Relaxed structures: Sr2CaO3

Films of Sr2CaO3 with (10-10) faces were cut to different thicknesses. Each has the bulk's composition, and bare surfaces. Indices refer to the conventional cell of the ordered crystal (P-3m1). On the cubic axes of the simpler crystal in which Ca and Sr aren't told apart, (10-10) is of the type {211}. The in-plane lattice was held at the bulk's, and all atoms relaxed.

Sr2CaO3 (P-3m1), relaxed in HSE06:
{"group": "P-3m1", "cell": {"a": 3.559, "c": 8.739}, "sites": [["Ca", "1a", 0, 0, 0], ["O", "1b", 0, 0, 0.5], ["O", "2d", "1/3", "2/3", 0.8453], ["Sr", "2d", "1/3", "2/3", 0.3273]]}

Sr2CaO3 (P-3m1), relaxed in PBEsol:
{"group": "P-3m1", "cell": {"a": 3.537, "c": 8.685}, "sites": [["Ca", "1a", 0, 0, 0], ["O", "1b", 0, 0, 0.5], ["O", "2d", "1/3", "2/3", 0.8457], ["Sr", "2d", "1/3", "2/3", 0.327]]}

Sr2CaO3 (P-3m1), relaxed in r2SCAN+D4:
{"group": "P-3m1", "cell": {"a": 3.553, "c": 8.727}, "sites": [["Ca", "1a", 0, 0, 0], ["O", "1b", 0, 0, 0.5], ["O", "2d", "1/3", "2/3", 0.846], ["Sr", "2d", "1/3", "2/3", 0.3269]]}

The (10-10) surface of Sr2CaO3 (P-3m1), 6.1 Å film, relaxed in HSE06:
12
Lattice="3.5593 0 0 0 8.7387 0 0 0 18.1059" pbc="T T F"
Sr 0 2.81 6.743
O 0 7.877 6.849
O 1.78 4.084 7.407
Ca 1.78 8.689 7.719
Sr 0 5.896 8.107
O 0 1.597 8.668
O 1.78 7.142 9.438
Sr 1.78 2.843 9.999
Ca 0 0.05 10.387
O 0 4.654 10.699
O 1.78 0.862 11.257
Sr 1.78 5.929 11.363

The (10-10) surface of Sr2CaO3 (P-3m1), 6.1 Å film, relaxed in PBEsol:
12
Lattice="3.5374 0 0 0 8.6849 0 0 0 18.1059" pbc="T T F"
Sr 0 2.779 6.741
O 0 7.807 6.88
O 1.769 4.038 7.446
Ca 1.769 8.637 7.735
Sr 0 5.844 8.143
O 0 1.588 8.667
O 1.769 7.097 9.439
Sr 1.769 2.841 9.963
Ca 0 0.048 10.371
O 0 4.646 10.66
O 1.769 0.877 11.226
Sr 1.769 5.906 11.365

The (10-10) surface of Sr2CaO3 (P-3m1), 6.1 Å film, relaxed in r2SCAN:
12
Lattice="3.5611 0 0 0 8.746 0 0 0 18.1059" pbc="T T F"
Sr 0 2.794 6.73
O 0 7.886 6.849
O 1.781 4.073 7.429
Ca 1.781 8.702 7.726
Sr 0 5.891 8.117
O 0 1.593 8.672
O 1.781 7.153 9.434
Sr 1.781 2.856 9.988
Ca 0 0.044 10.38
O 0 4.673 10.677
O 1.781 0.86 11.257
Sr 1.781 5.952 11.375

The (10-10) surface of Sr2CaO3 (P-3m1), 6.1 Å film, relaxed in r2SCAN+D4:
12
Lattice="3.5529 0 0 0 8.7272 0 0 0 18.1059" pbc="T T F"
Sr 0 2.783 6.729
O 0 7.872 6.848
O 1.776 4.063 7.43
Ca 1.776 8.687 7.728
Sr 0 5.877 8.115
O 0 1.589 8.674
O 1.776 7.138 9.431
Sr 1.776 2.851 9.991
Ca 0 0.041 10.378
O 0 4.665 10.676
O 1.776 0.855 11.258
Sr 1.776 5.945 11.377

The (10-10) surface of Sr2CaO3 (P-3m1), 9.2 Å film, relaxed in HSE06:
18
Lattice="3.5593 0 0 0 8.7387 0 0 0 21.1694" pbc="T T F"
Sr 0 2.859 6.649
O 0 7.743 6.845
O 1.78 4.101 7.376
Ca 1.78 8.66 7.668
Sr 0 5.92 8.221
O 0 1.527 8.534
O 1.78 7.384 9.575
Sr 1.78 2.9 9.696
Ca 0 0 10.585
O 0 4.369 10.585
Sr 1.78 5.838 11.473
O 1.78 1.354 11.594
O 0 7.212 12.635
Sr 0 2.818 12.949
Ca 1.78 0.078 13.501
O 1.78 4.637 13.793
O 0 0.996 14.324
Sr 0 5.88 14.521

The (10-10) surface of Sr2CaO3 (P-3m1), 9.2 Å film, relaxed in PBEsol:
18
Lattice="3.5374 0 0 0 8.6849 0 0 0 21.1694" pbc="T T F"
Sr 0 2.829 6.661
O 0 7.684 6.877
O 1.769 4.069 7.406
Ca 1.769 8.612 7.688
Sr 0 5.873 8.249
O 0 1.513 8.551
O 1.769 7.34 9.58
Sr 1.769 2.88 9.697
Ca 0 0 10.585
O 0 4.342 10.585
Sr 1.769 5.805 11.473
O 1.769 1.345 11.589
O 0 7.172 12.618
Sr 0 2.812 12.921
Ca 1.769 0.073 13.482
O 1.769 4.616 13.763
O 0 1.001 14.292
Sr 0 5.856 14.509

The (10-10) surface of Sr2CaO3 (P-3m1), 9.2 Å film, relaxed in r2SCAN:
18
Lattice="3.5611 0 0 0 8.746 0 0 0 21.1694" pbc="T T F"
Sr 0 2.842 6.637
O 0 7.752 6.841
O 1.781 4.097 7.383
Ca 1.781 8.672 7.673
Sr 0 5.917 8.222
O 0 1.516 8.545
O 1.781 7.391 9.571
Sr 1.781 2.9 9.694
Ca 0 0 10.585
O 0 4.373 10.585
Sr 1.781 5.846 11.476
O 1.781 1.355 11.599
O 0 7.23 12.625
Sr 0 2.829 12.948
Ca 1.781 0.074 13.496
O 1.781 4.649 13.787
O 0 0.994 14.328
Sr 0 5.904 14.532

The (10-10) surface of Sr2CaO3 (P-3m1), 9.2 Å film, relaxed in r2SCAN+D4:
18
Lattice="3.5529 0 0 0 8.7272 0 0 0 21.1694" pbc="T T F"
Sr 0 2.831 6.638
O 0 7.735 6.843
O 1.776 4.087 7.386
Ca 1.776 8.654 7.677
Sr 0 5.902 8.225
O 0 1.511 8.548
O 1.776 7.374 9.572
Sr 1.776 2.894 9.695
Ca 0 0 10.585
O 0 4.364 10.585
Sr 1.776 5.833 11.475
O 1.776 1.353 11.597
O 0 7.217 12.621
Sr 0 2.825 12.945
Ca 1.776 0.073 13.492
O 1.776 4.64 13.783
O 0 0.992 14.327
Sr 0 5.896 14.531

The (10-10) surface of Sr2CaO3 (P-3m1), 12.3 Å film, relaxed in HSE06:
24
Lattice="3.5593 0 0 0 8.7387 0 0 0 24.2329" pbc="T T F"
Sr 0 2.864 6.616
O 0 7.758 6.851
O 1.78 4.093 7.362
Ca 1.78 8.664 7.68
Sr 0 5.928 8.234
O 0 1.558 8.521
Sr 1.78 2.909 9.648
O 1.78 7.357 9.572
O 0 4.409 10.568
Ca 0 8.716 10.613
Sr 1.78 5.873 11.526
O 1.78 1.315 11.604
O 0 7.423 12.629
Sr 0 2.866 12.707
Ca 1.78 0.023 13.619
O 1.78 4.33 13.665
Sr 0 5.829 14.585
O 0 1.382 14.661
O 1.78 7.181 15.712
Sr 1.78 2.81 15.999
Ca 0 0.075 16.553
O 0 4.645 16.871
O 1.78 0.981 17.382
Sr 1.78 5.875 17.617

The (10-10) surface of Sr2CaO3 (P-3m1), 12.3 Å film, relaxed in PBEsol:
24
Lattice="3.5374 0 0 0 8.6849 0 0 0 24.2329" pbc="T T F"
Sr 0 2.831 6.639
O 0 7.703 6.893
O 1.769 4.06 7.402
Ca 1.769 8.616 7.712
Sr 0 5.881 8.268
O 0 1.546 8.551
O 1.769 7.307 9.584
Sr 1.769 2.89 9.663
O 0 4.388 10.581
Ca 0 8.661 10.621
Sr 1.769 5.839 11.535
O 1.769 1.299 11.606
O 0 7.385 12.627
Sr 0 2.845 12.698
Ca 1.769 0.023 13.612
O 1.769 4.297 13.652
O 0 1.378 14.649
Sr 0 5.795 14.57
O 1.769 7.139 15.682
Sr 1.769 2.804 15.965
Ca 0 0.069 16.521
O 0 4.625 16.831
O 1.769 0.982 17.34
Sr 1.769 5.854 17.594

The (10-10) surface of Sr2CaO3 (P-3m1), 12.3 Å film, relaxed in r2SCAN:
24
Lattice="3.5611 0 0 0 8.746 0 0 0 24.2329" pbc="T T F"
Sr 0 2.842 6.606
O 0 7.769 6.848
O 1.781 4.087 7.367
Ca 1.781 8.675 7.687
Sr 0 5.923 8.233
O 0 1.545 8.536
Sr 1.781 2.91 9.649
O 1.781 7.36 9.567
O 0 4.418 10.566
Ca 0 8.724 10.61
Sr 1.781 5.882 11.531
O 1.781 1.31 11.605
O 0 7.436 12.628
Sr 0 2.864 12.702
Ca 1.781 0.022 13.623
O 1.781 4.328 13.667
Sr 0 5.836 14.584
O 0 1.386 14.666
O 1.781 7.201 15.697
Sr 1.781 2.823 16
Ca 0 0.071 16.546
O 0 4.659 16.866
O 1.781 0.977 17.385
Sr 1.781 5.904 17.627

The (10-10) surface of Sr2CaO3 (P-3m1), 12.3 Å film, relaxed in r2SCAN+D4:
24
Lattice="3.5529 0 0 0 8.7272 0 0 0 24.2329" pbc="T T F"
Sr 0 2.829 6.612
O 0 7.752 6.853
O 1.776 4.075 7.374
Ca 1.776 8.657 7.696
Sr 0 5.907 8.238
O 0 1.539 8.544
O 1.776 7.343 9.572
Sr 1.776 2.904 9.654
O 0 4.409 10.569
Ca 0 8.705 10.612
Sr 1.776 5.87 11.533
O 1.776 1.307 11.605
O 0 7.421 12.628
Sr 0 2.857 12.7
Ca 1.776 0.022 13.621
O 1.776 4.318 13.664
Sr 0 5.823 14.579
O 0 1.384 14.661
O 1.776 7.188 15.689
Sr 1.776 2.82 15.995
Ca 0 0.07 16.537
O 0 4.652 16.859
O 1.776 0.975 17.38
Sr 1.776 5.898 17.621
